Relaxed structures: InScNP

Biaxial strain was applied to InScNP in the (0001) plane. Positive strain is tensile. Indices refer to the conventional cell of the ordered crystal (P3m1). The atoms and the rest of the lattice relaxed, so that the only stress is the imposed one.

InScNP (P3m1), +0.75% biaxial strain in the (0001) plane, relaxed in PBE (VASP):
{"group": "P3m1", "cell": {"a": 3.865, "c": 6.191}, "sites": [["In", "1a", 0, 0, 0.5401], ["N", "1a", 0, 0, 0.8973], ["P", "1c", "2/3", "1/3", 0.3683], ["Sc", "1c", "2/3", "1/3", 0.9443]]}

InScNP (P3m1), +1.5% biaxial strain in the (0001) plane, relaxed in PBE (VASP):
{"group": "P3m1", "cell": {"a": 3.893, "c": 6.152}, "sites": [["In", "1a", 0, 0, 0.539], ["N", "1a", 0, 0, 0.8983], ["P", "1c", "2/3", "1/3", 0.37], ["Sc", "1c", "2/3", "1/3", 0.9427]]}

InScNP (P3m1), +2.25% biaxial strain in the (0001) plane, relaxed in PBE (VASP):
{"group": "P3m1", "cell": {"a": 3.922, "c": 6.113}, "sites": [["In", "1a", 0, 0, 0.5379], ["N", "1a", 0, 0, 0.8992], ["P", "1c", "2/3", "1/3", 0.3718], ["Sc", "1c", "2/3", "1/3", 0.9411]]}

InScNP (P3m1), +2.25% biaxial strain in the (0001) plane, other dimensions held, relaxed in PBE (VASP):
{"group": "P3m1", "cell": {"a": 3.922, "c": 6.23}, "sites": [["In", "1a", 0, 0, 0.5389], ["N", "1a", 0, 0, 0.8962], ["P", "1c", "2/3", "1/3", 0.3709], ["Sc", "1c", "2/3", "1/3", 0.944]]}
